Crystal record: MnIrO4 (Pmc21)

MnIrO4 was derived from MnCoO4 (P21) by replacing Co by Ir.

Structure relaxed by rVV10 in our DFT code. Also run on that structure: LDA (VASP).

Computing times, on virtual CPUs of a shared AMD EPYC server
Method | k-points | One run
rVV10 (our DFT code) | 10×4×6 | 2.9 min on 1 CPU
LDA (VASP) | 10×4×6 | not given
MS-B86bl (VASP) | 10×4×6 | not given
r2SCAN+D3(BJ) (VASP) | 10×4×6 | not given
HSE06+D3(BJ) (VASP) | 6×2×3 | not given
PBEsol+DMFT (w2dynamics) | 12×8×4 | not given
One run is the wall time to compute the 12-atom cell from scratch, at fixed geometry with those k-points, plus any analysis of its bands, orbitals and charges, which differs between methods. DMFT's k-points and times are for primitive cells, which can have fewer atoms, and one run covers its bands and all the iterations of its loop.

The cell relaxed into a higher symmetry, space group 26. rVV10 often misses the gap of magnetic compounds like this one. The formation energy's elemental references include antiferromagnetic fcc Mn. The density of states is a broadened average over interpolated bands, and can be 20% or more from the value at the Fermi level itself. Bulk MnIrO4 was computed with parallel spins. At its relaxed geometry under rVV10, one antiparallel start ends about 30 meV per magnetic atom higher, and no other order was tried. The geometry comes from the rVV10 functional, which tends to make lattice constants too large, by up to about 3%. The k-mesh alone can make changes of about 3% in the density of states, so its trend here is hardly resolved.

The crystal is orthorhombic (Pmc21). Its primitive cell in POSCAR format:
MnIrO4
1.0
3.0517 0 0.0014
0 8.615 0
-0.0023 0 5.2248
O Mn Ir
8 2 2
Direct
0 0.6089 0.9856
0 0.1089 0.0144
0 0.3901 0.6762
0 0.8901 0.3238
0.5 0.8897 0.8474
0.5 0.3897 0.1526
0.5 0.1113 0.4901
0.5 0.6113 0.5099
0.5 0 0.1693
0.5 0.5 0.8307
0 0.4998 0.3314
0 0.9998 0.6686

Method | Formation energy (eV/atom) | Spin moment per atom (μB) | Volume per atom (Å³) | Density of states within 0.4 eV of E_F (states/eV per atom)
rVV10 | −1.215 | 0.36 | 11.45 | 0.49
LDA | n/a | 0.39 | n/a | 0.55

It has no band gap in rVV10, and the states at the Fermi level are mainly Ir d and O p. The hybrid HSE06+D3(BJ) in our DFT code has no result, as its electronic state failed the program's own checks. Dynamical mean-field theory (PBEsol+DMFT in w2dynamics; U = 6.8 eV and J = 0.76 eV on Mn d; a static U of 8 eV on O p) describes the paramagnet at 600 K. Such results depend on U and J, and some true Mott insulators stay metals. The paramagnet is a metal whose carriers scatter off the localised d electrons of Mn, so no mass enhancement is given. It has unscreened d moments of up to 3.1 μB.